PbVO2Se (Pmm2)

PbVO2Se was built from PbTiO2S (Pmm2; itself made from PbTiO3 by substitution) by replacing S by Se, then replacing Ti by V.

We optimised the atoms and lattice with plane-wave rev-vdW-DF2 in VASP, keeping the symmetry.

Computing times, on virtual CPUs of a shared server
Method | k-points | One run
rev-vdW-DF2 (VASP) | 7×10×8 | 3.2 min on 4 CPUs
One run is the wall time to compute the 5-atom cell from scratch, at fixed geometry with those k-points, plus any analysis of its bands, orbitals and charges, which differs between methods.

A machine-learned potential finds that this structure, once disturbed, distorts and gains at least 130 meV per atom. The density of states is a broadened average over interpolated bands, and can be 20% or more from the value at the Fermi level itself. Bulk PbVO2Se was computed with parallel spins. At its relaxed geometry under rev-vdW-DF2, one antiparallel start ends within 15 meV per magnetic atom, so the true order is left open.

The crystal is orthorhombic (Pmm2). Its primitive cell in JSON:
{"lattice_angstrom": [[5.0352, 0.0, 0.0], [0.0, 3.4398, 0.0], [0.0, 0.0, 5.0699]], "species": ["O", "O", "Se", "V", "Pb"], "fractional": [[0.5, 0.0, 0.4782], [0.5, 0.5, 0.946], [0.0, 0.5, 0.5711], [0.5, 0.5, 0.6138], [0.0, 0.0, 0.081]]}

Property | rev-vdW-DF2
Formation energy (eV/atom) | −1.430
Spin moment per atom (μB) | 0.13
Volume per atom (Å³) | 17.56
Density of states at E_F (states/eV per atom) | 0.44

It has no band gap in rev-vdW-DF2, and the states at the Fermi level are mainly V d.